Relaxed structures: Sc2BiSbTe6

One point defect at a time was put into Sc2BiSbTe6: Sc vacancy (site 1 of 2); Te vacancy (site 4 of 6); Sc interstitial. The perfect cell has 30 atoms. Its lattice was held, and the atoms relaxed.

Sc2BiSbTe6 (Cm), relaxed in r2SCAN+D3(BJ):
{"group": "Cm", "cell": {"a": 7.331, "b": 4.233, "c": 20.843, "beta": 96.73}, "sites": [["Bi", "2a", 0.3024, 0.5, 0.4084], ["Sb", "2a", 0.197, 0.5, 0.0896], ["Sc", "2a", 0.1999, 0, 0.601], ["Sc", "2a", 0.301, 0, 0.9017], ["Te", "2a", 0.0036, 0.5, 0.5123], ["Te", "2a", 0.1073, 0, 0.3233], ["Te", "2a", 0.1109, 0.5, 0.8312], ["Te", "2a", 0.39, 0.5, 0.6715], ["Te", "2a", 0.3906, 0, 0.1705], ["Te", "2a", 0.4973, 0.5, 0.9906]]}

Sc2BiSbTe6 (Cm), relaxed in rVV10:
{"group": "Cm", "cell": {"a": 7.456, "b": 4.305, "c": 20.804, "beta": 96.86}, "sites": [["Bi", "2a", 0.1982, 0, 0.5939], ["Sb", "2a", 0.3023, 0, 0.9077], ["Sc", "2a", 0.1996, 0.5, 0.0995], ["Sc", "2a", 0.2996, 0.5, 0.398], ["Te", "2a", 0.0034, 0, 0.01], ["Te", "2a", 0.108, 0.5, 0.825], ["Te", "2a", 0.1093, 0, 0.3272], ["Te", "2a", 0.3899, 0, 0.1704], ["Te", "2a", 0.394, 0.5, 0.6809], ["Te", "2a", 0.4958, 0, 0.4874]]}

Sc2BiSbTe6 (Cm), relaxed in r2SCAN+D3(BJ)-ATM:
{"group": "Cm", "cell": {"a": 7.342, "b": 4.239, "c": 20.941, "beta": 96.71}, "sites": [["Bi", "2a", 0.1975, 0, 0.5911], ["Sb", "2a", 0.3032, 0, 0.9109], ["Sc", "2a", 0.1989, 0.5, 0.0981], ["Sc", "2a", 0.3002, 0.5, 0.3993], ["Te", "2a", 0.0028, 0, 0.0095], ["Te", "2a", 0.1097, 0.5, 0.8305], ["Te", "2a", 0.1102, 0, 0.3292], ["Te", "2a", 0.3889, 0, 0.1682], ["Te", "2a", 0.3924, 0.5, 0.6757], ["Te", "2a", 0.4963, 0, 0.4876]]}

A neutral Sc vacancy (site 1 of 2) in Sc2BiSbTe6 (Cm), 30-atom cell, spin-polarized, relaxed in r2SCAN+D3(BJ):
29
Lattice="0 7.3312 0 6.349 3.6656 0 -2.1163 -1.2219 -20.6996" pbc="T T T"
Te 4.221 2.437 -20.468
Te 0.007 2.471 -20.467
Te 2.144 6.102 -20.467
Sc 2.126 3.67 -18.714
Sc 4.242 7.338 -18.714
Te 4.299 4.862 -17.253
Te 0.011 4.957 -17.253
Te 2.074 1.197 -17.239
Te 4.21 2.431 -13.949
Te -0.008 2.453 -13.947
Te 2.121 6.097 -13.947
Sc -0.009 -0.005 -12.483
Sc 2.108 3.661 -12.461
Sc 4.224 7.326 -12.461
Te 2.101 1.213 -10.647
Te -0.008 4.891 -10.644
Te 4.232 4.878 -10.644
Bi -0.01 2.441 -8.454
Bi 4.225 2.439 -8.453
Bi 2.109 6.103 -8.454
Te -0.006 -0.004 -6.689
Te 2.108 3.66 -6.685
Te 4.223 7.327 -6.685
Te 2.124 1.227 -3.508
Te 0.007 4.893 -3.472
Te 4.241 4.891 -3.472
Sb -0.012 2.461 -1.76
Sb 4.262 2.461 -1.756
Sb 2.125 6.091 -1.76

A neutral Sc vacancy (site 1 of 2) in Sc2BiSbTe6 (Cm), 30-atom cell, spin-polarized, relaxed in rVV10 (doubtful):
29
Lattice="0 7.456 0 6.4571 3.728 0 -2.1524 -1.2427 -20.6554" pbc="T T T"
Te 0.011 2.509 -20.402
Te 4.298 2.481 -20.403
Te 2.179 6.211 -20.402
Sc 2.164 3.733 -18.639
Sc 4.315 7.464 -18.639
Te 2.132 1.231 -17.192
Te 0.01 5.017 -17.202
Te 4.35 4.956 -17.202
Te -0.013 2.489 -13.954
Te 4.278 2.47 -13.955
Te 2.149 6.2 -13.954
Sc -0.013 -0.008 -12.479
Sc 2.138 3.721 -12.459
Sc 4.292 7.447 -12.459
Te 2.135 1.233 -10.641
Te -0.012 4.971 -10.636
Te 4.3 4.96 -10.636
Bi -0.01 2.482 -8.383
Bi 4.294 2.479 -8.384
Bi 2.144 6.206 -8.383
Te -0.009 -0.005 -6.579
Te 2.143 3.721 -6.574
Te 4.293 7.451 -6.574
Te 2.163 1.249 -3.601
Te 0.014 4.979 -3.557
Te 4.319 4.978 -3.557
Sb -0.013 2.513 -1.792
Sb 4.349 2.511 -1.789
Sb 2.17 6.188 -1.792

A neutral Sc vacancy (site 1 of 2) in Sc2BiSbTe6 (Cm), 30-atom cell, spin-polarized, relaxed in r2SCAN+D3(BJ)-ATM:
29
Lattice="0 7.3417 0 6.3581 3.6709 0 -2.1194 -1.2236 -20.7975" pbc="T T T"
Te 4.224 2.438 -20.562
Te 0.007 2.477 -20.562
Te 2.149 6.109 -20.562
Sc 2.127 3.678 -18.806
Sc 4.248 7.345 -18.806
Te 2.083 1.203 -17.33
Te 4.296 4.87 -17.337
Te 0.008 4.956 -17.337
Te 4.219 2.436 -14.004
Te -0.008 2.457 -14.001
Te 2.124 6.107 -14.001
Sc -0.008 -0.004 -12.538
Sc 2.112 3.666 -12.517
Sc 4.231 7.338 -12.517
Te 2.106 1.216 -10.7
Te -0.008 4.898 -10.698
Te 4.238 4.886 -10.698
Bi -0.009 2.444 -8.509
Bi 4.232 2.443 -8.508
Bi 2.112 6.112 -8.509
Te -0.006 -0.003 -6.746
Te 2.111 3.666 -6.742
Te 4.23 7.337 -6.742
Te 2.127 1.228 -3.503
Te 0.006 4.899 -3.467
Te 4.246 4.898 -3.467
Sb -0.012 2.463 -1.756
Sb 4.267 2.464 -1.754
Sb 2.127 6.1 -1.756

A neutral Te vacancy (site 4 of 6) in Sc2BiSbTe6 (Cm), 30-atom cell, relaxed in r2SCAN+D3(BJ):
29
Lattice="0 7.3312 0 6.349 3.6656 0 -2.1163 -1.2219 -20.6996" pbc="T T T"
Te -0.09 2.39 -20.501
Te 4.141 2.393 -20.501
Te 2.02 6.054 -20.495
Sc -0.084 -0.032 -18.682
Sc 2.046 3.609 -18.682
Sc 4.157 7.287 -18.691
Te -0.068 4.848 -17.244
Te 4.145 4.855 -17.213
Te 2.044 8.494 -17.213
Te 0.152 2.545 -14.102
Te 4.396 9.856 -14.102
Sc -0.143 0.312 -12.425
Sc 2.315 3.386 -12.425
Sc 4.676 7.587 -12.4
Te 0.47 5.159 -11.126
Te 4.223 5.082 -10.825
Te 2.28 8.447 -10.825
Bi -0.176 2.973 -8.302
Bi 4.602 9.358 -8.302
Bi 2.036 6.063 -8.067
Te -0.09 -0.037 -6.54
Te 2.039 3.606 -6.54
Te 4.084 7.245 -6.28
Te 2.013 1.181 -3.516
Te -0.075 4.844 -3.533
Te 4.145 4.818 -3.516
Sb -0.086 2.418 -1.853
Sb 2.036 6.063 -1.858
Sb 4.168 9.713 -1.853

A neutral Te vacancy (site 4 of 6) in Sc2BiSbTe6 (Cm), 30-atom cell, relaxed in rVV10:
29
Lattice="0 7.456 0 6.4571 3.728 0 -2.1524 -1.2427 -20.6554" pbc="T T T"
Te -0.083 2.434 -20.432
Te 4.218 2.439 -20.432
Te 2.061 6.161 -20.426
Sc -0.078 -0.025 -18.607
Sc 2.092 3.673 -18.607
Sc 4.241 7.419 -18.617
Te -0.056 4.938 -17.164
Te 4.222 4.945 -17.133
Te 2.089 8.64 -17.133
Te 0.135 2.573 -14.085
Te 4.448 10.014 -14.085
Sc -0.177 0.314 -12.402
Sc 2.336 3.418 -12.402
Sc 4.748 7.712 -12.375
Te 0.48 5.248 -11.131
Te 4.274 5.165 -10.785
Te 2.305 8.575 -10.785
Bi -0.174 2.999 -8.291
Bi 4.662 9.534 -8.291
Bi 2.048 6.153 -8.035
Te -0.106 -0.007 -6.482
Te 2.093 3.64 -6.482
Te 4.155 7.369 -6.231
Te 2.056 1.205 -3.593
Te -0.058 4.937 -3.625
Te 4.224 4.906 -3.593
Sb -0.077 2.475 -1.899
Sb 2.083 6.173 -1.895
Sb 4.258 9.88 -1.899

A neutral Te vacancy (site 4 of 6) in Sc2BiSbTe6 (Cm), 30-atom cell, relaxed in r2SCAN+D3(BJ)-ATM:
29
Lattice="0 7.3417 0 6.3581 3.6709 0 -2.1194 -1.2236 -20.7975" pbc="T T T"
Te -0.091 2.393 -20.598
Te 4.146 2.396 -20.598
Te 2.023 6.062 -20.593
Sc -0.086 -0.034 -18.777
Sc 2.047 3.613 -18.777
Sc 4.161 7.297 -18.786
Te -0.071 4.854 -17.339
Te 4.151 4.86 -17.31
Te 2.045 8.506 -17.31
Te 0.158 2.551 -14.159
Te 4.407 9.874 -14.159
Sc -0.14 0.316 -12.479
Sc 2.323 3.392 -12.479
Sc 4.691 7.603 -12.457
Te 0.472 5.167 -11.176
Te 4.232 5.094 -10.884
Te 2.288 8.46 -10.884
Bi -0.182 2.979 -8.343
Bi 4.608 9.366 -8.343
Bi 2.039 6.072 -8.108
Te -0.093 -0.044 -6.583
Te 2.034 3.613 -6.583
Te 4.086 7.254 -6.318
Te 2.016 1.181 -3.515
Te -0.078 4.85 -3.529
Te 4.15 4.826 -3.515
Sb -0.087 2.42 -1.852
Sb 2.038 6.071 -1.857
Sb 4.171 9.728 -1.852

A neutral Sc interstitial in Sc2BiSbTe6 (Cm), 30-atom cell, spin-polarized, relaxed in r2SCAN+D3(BJ):
31
Lattice="0 7.3312 0 6.349 3.6656 0 -2.1163 -1.2219 -20.6996" pbc="T T T"
Te 4.206 2.428 -20.498
Te 0.004 2.477 -20.492
Te 2.147 6.096 -20.492
Sc 0.004 0.002 -18.834
Sc 2.125 3.669 -18.746
Sc 4.24 7.337 -18.746
Te 2.11 1.218 -17.196
Te 0.007 4.898 -17.19
Te 4.245 4.888 -17.19
Sc 0 0 -15.551
Te -0.007 2.441 -13.914
Te 4.232 2.443 -13.911
Te 2.111 6.105 -13.914
Sc 2.111 3.66 -12.367
Sc 4.225 7.329 -12.367
Sc -0.005 -0.003 -12.287
Te 2.136 1.233 -10.603
Te -0.003 4.855 -10.608
Te 4.203 4.901 -10.608
Bi -0.014 2.439 -8.372
Bi 4.225 2.439 -8.374
Bi 2.105 6.099 -8.372
Te -0.01 -0.006 -6.624
Te 2.108 3.661 -6.629
Te 4.224 7.326 -6.629
Te 2.125 1.227 -3.586
Te 0.005 4.878 -3.581
Te 4.227 4.897 -3.581
Sb 4.242 2.449 -1.947
Sb 0.018 2.464 -1.941
Sb 2.143 6.115 -1.941

A neutral Sc interstitial in Sc2BiSbTe6 (Cm), 30-atom cell, spin-polarized, relaxed in rVV10 (doubtful):
31
Lattice="0 7.456 0 6.4571 3.728 0 -2.1524 -1.2427 -20.6554" pbc="T T T"
Te -0.002 2.519 -20.434
Te 4.277 2.469 -20.446
Te 2.18 6.195 -20.434
Sc 0.004 0.002 -18.777
Sc 2.155 3.73 -18.678
Sc 4.308 7.457 -18.678
Te 2.152 1.242 -17.133
Te -0.001 4.973 -17.13
Te 4.306 4.969 -17.13
Sc 0.001 0 -15.519
Te 0.001 2.488 -13.899
Te 4.302 2.484 -13.895
Te 2.155 6.213 -13.899
Sc 2.148 3.728 -12.36
Sc 4.302 7.453 -12.36
Sc -0.005 -0.003 -12.269
Te 2.176 1.256 -10.586
Te 0.002 4.94 -10.59
Te 4.279 4.987 -10.59
Bi -0.005 2.492 -8.303
Bi 4.301 2.483 -8.31
Bi 2.155 6.206 -8.303
Te -0.001 -0.001 -6.529
Te 2.156 3.729 -6.53
Te 4.308 7.459 -6.53
Te 2.155 1.244 -3.679
Te -0.005 4.965 -3.67
Te 4.297 4.969 -3.67
Sb 0 2.496 -2.001
Sb 4.308 2.487 -1.997
Sb 2.162 6.208 -2.001

A neutral Sc interstitial in Sc2BiSbTe6 (Cm), 30-atom cell, spin-polarized, relaxed in r2SCAN+D3(BJ)-ATM:
31
Lattice="0 7.3417 0 6.3581 3.6709 0 -2.1194 -1.2236 -20.7975" pbc="T T T"
Te 4.213 2.432 -20.583
Te 0.004 2.482 -20.577
Te 2.151 6.104 -20.577
Sc 0.005 0.003 -18.92
Sc 2.128 3.675 -18.829
Sc 4.246 7.348 -18.829
Te 2.11 1.218 -17.28
Te 0.007 4.909 -17.273
Te 4.255 4.894 -17.273
Sc 0 0 -15.624
Te -0.007 2.441 -13.977
Te 4.24 2.448 -13.974
Te 2.111 6.115 -13.977
Sc 2.114 3.665 -12.431
Sc 4.231 7.34 -12.431
Sc -0.005 -0.003 -12.349
Te 2.14 1.235 -10.663
Te -0.003 4.862 -10.669
Te 4.209 4.908 -10.669
Bi -0.016 2.443 -8.426
Bi 4.23 2.442 -8.428
Bi 2.108 6.107 -8.426
Te -0.01 -0.006 -6.681
Te 2.11 3.666 -6.683
Te 4.229 7.336 -6.683
Te 2.128 1.229 -3.58
Te 0.004 4.884 -3.576
Te 4.232 4.903 -3.576
Sb 0.02 2.47 -1.937
Sb 4.249 2.453 -1.942
Sb 2.149 6.124 -1.937
